Relaxed structures: TiS2

A uniaxial stress strained TiS2 along [001]. Positive strain is tensile. The atoms and the rest of the lattice relaxed, so that the only stress is the imposed one.

TiS2 (Fd-3m), relaxed in PBEsol+U (Quantum ESPRESSO):
{"group": "Fd-3m", "origin": 2, "cell": {"a": 9.729}, "sites": [["S", "32e", 0.0011, 0.0011, 0.2489], ["Ti", "16c", 0, 0, 0]]}

TiS2 (Fd-3m), relaxed in WC (SIESTA):
{"group": "Fd-3m", "origin": 2, "cell": {"a": 9.622}, "sites": [["S", "32e", 0.0004, 0.0004, 0.2496], ["Ti", "16d", 0, 0, 0.5]]}

TiS2 (Fd-3m), -0.8% uniaxial strain along [001], relaxed in r2SCAN (VASP):
{"group": "I4_1/amd", "origin": 2, "cell": {"a": 6.953, "c": 9.731}, "sites": [["S", "16h", 0, 0.0061, 0.7511], ["Ti", "8c", 0, 0, 0]]}

TiS2 (Fd-3m), -0.8% uniaxial strain along [001], relaxed in PBEsol (GPAW):
{"group": "I4_1/amd", "origin": 2, "cell": {"a": 6.816, "c": 9.538}, "sites": [["S", "16h", 0, 0.0004, 0.7481], ["Ti", "8c", 0, 0, 0]]}

TiS2 (Fd-3m), -0.8% uniaxial strain along [001], relaxed in r2SCAN-L (VASP):
{"group": "I4_1/amd", "origin": 2, "cell": {"a": 6.933, "c": 9.701}, "sites": [["S", "16h", 0, 0.0053, 0.2507], ["Ti", "8d", 0, 0, 0.5]]}

TiS2 (Fd-3m), -0.8% uniaxial strain along [001], relaxed in WC (SIESTA):
{"group": "I4_1/amd", "origin": 2, "cell": {"a": 6.821, "c": 9.544}, "sites": [["S", "16h", 0, 0.0003, 0.248], ["Ti", "8d", 0, 0, 0.5]]}

TiS2 (Fd-3m), -1.6% uniaxial strain along [001], relaxed in r2SCAN (VASP):
{"group": "I4_1/amd", "origin": 2, "cell": {"a": 6.971, "c": 9.652}, "sites": [["S", "16h", 0, 0.0072, 0.2497], ["Ti", "8d", 0, 0, 0.5]]}

TiS2 (Fd-3m), -1.6% uniaxial strain along [001], relaxed in PBEsol (GPAW):
{"group": "I4_1/amd", "origin": 2, "cell": {"a": 6.835, "c": 9.461}, "sites": [["S", "16h", 0, 0.0016, 0.2466], ["Ti", "8d", 0, 0, 0.5]]}

TiS2 (Fd-3m), -1.6% uniaxial strain along [001], relaxed in r2SCAN-L (VASP):
{"group": "I4_1/amd", "origin": 2, "cell": {"a": 6.951, "c": 9.623}, "sites": [["S", "16h", 0, 0.0064, 0.7492], ["Ti", "8c", 0, 0, 0]]}

TiS2 (Fd-3m), -1.6% uniaxial strain along [001], relaxed in WC (SIESTA):
{"group": "I4_1/amd", "origin": 2, "cell": {"a": 6.84, "c": 9.467}, "sites": [["S", "16h", 0, 0.0014, 0.7465], ["Ti", "8c", 0, 0, 0]]}

TiS2 (Fd-3m), -2.4% uniaxial strain along [001], relaxed in r2SCAN (VASP):
{"group": "I4_1/amd", "origin": 2, "cell": {"a": 6.99, "c": 9.574}, "sites": [["S", "16h", 0, 0.0083, 0.7482], ["Ti", "8c", 0, 0, 0]]}

TiS2 (Fd-3m), -2.4% uniaxial strain along [001], relaxed in PBEsol (GPAW):
{"group": "I4_1/amd", "origin": 2, "cell": {"a": 6.854, "c": 9.384}, "sites": [["S", "16h", 0, 0.0028, 0.745], ["Ti", "8c", 0, 0, 0]]}

TiS2 (Fd-3m), -2.4% uniaxial strain along [001], relaxed in PBEsol+U (Quantum ESPRESSO):
{"group": "I4_1/amd", "origin": 2, "cell": {"a": 6.933, "c": 9.494}, "sites": [["S", "16h", 0, 0.0055, 0.2465], ["Ti", "8d", 0, 0, 0.5]]}

TiS2 (Fd-3m), -2.4% uniaxial strain along [001], relaxed in r2SCAN-L (VASP):
{"group": "I4_1/amd", "origin": 2, "cell": {"a": 6.97, "c": 9.545}, "sites": [["S", "16h", 0, 0.0076, 0.7477], ["Ti", "8c", 0, 0, 0]]}

TiS2 (Fd-3m), -2.4% uniaxial strain along [001], relaxed in WC (SIESTA):
{"group": "I4_1/amd", "origin": 2, "cell": {"a": 6.858, "c": 9.39}, "sites": [["S", "16h", 0, 0.0026, 0.7449], ["Ti", "8c", 0, 0, 0]]}

TiS2 (Fd-3m), -2.4% uniaxial strain along [001], other dimensions held, relaxed in r2SCAN (VASP):
{"group": "I4_1/amd", "origin": 2, "cell": {"a": 6.936, "c": 9.574}, "sites": [["S", "16h", 0, 0.0059, 0.2484], ["Ti", "8d", 0, 0, 0.5]]}

TiS2 (Fd-3m), -2.4% uniaxial strain along [001], other dimensions held, relaxed in PBEsol (GPAW):
{"group": "I4_1/amd", "origin": 2, "cell": {"a": 6.799, "c": 9.384}, "sites": [["S", "16h", 0, 0.0001, 0.2452], ["Ti", "8d", 0, 0, 0.5]]}

TiS2 (Fd-3m), -2.4% uniaxial strain along [001], other dimensions held, relaxed in r2SCAN-L (VASP):
{"group": "I4_1/amd", "origin": 2, "cell": {"a": 6.915, "c": 9.545}, "sites": [["S", "16h", 0, 0.0051, 0.7479], ["Ti", "8c", 0, 0, 0]]}

TiS2 (Fd-3m), -2.4% uniaxial strain along [001], other dimensions held, relaxed in WC (SIESTA):
{"group": "I4_1/amd", "origin": 2, "cell": {"a": 6.803, "c": 9.39}, "sites": [["S", "16h", 0, 0.0001, 0.2548], ["Ti", "8c", 0, 0, 0]]}
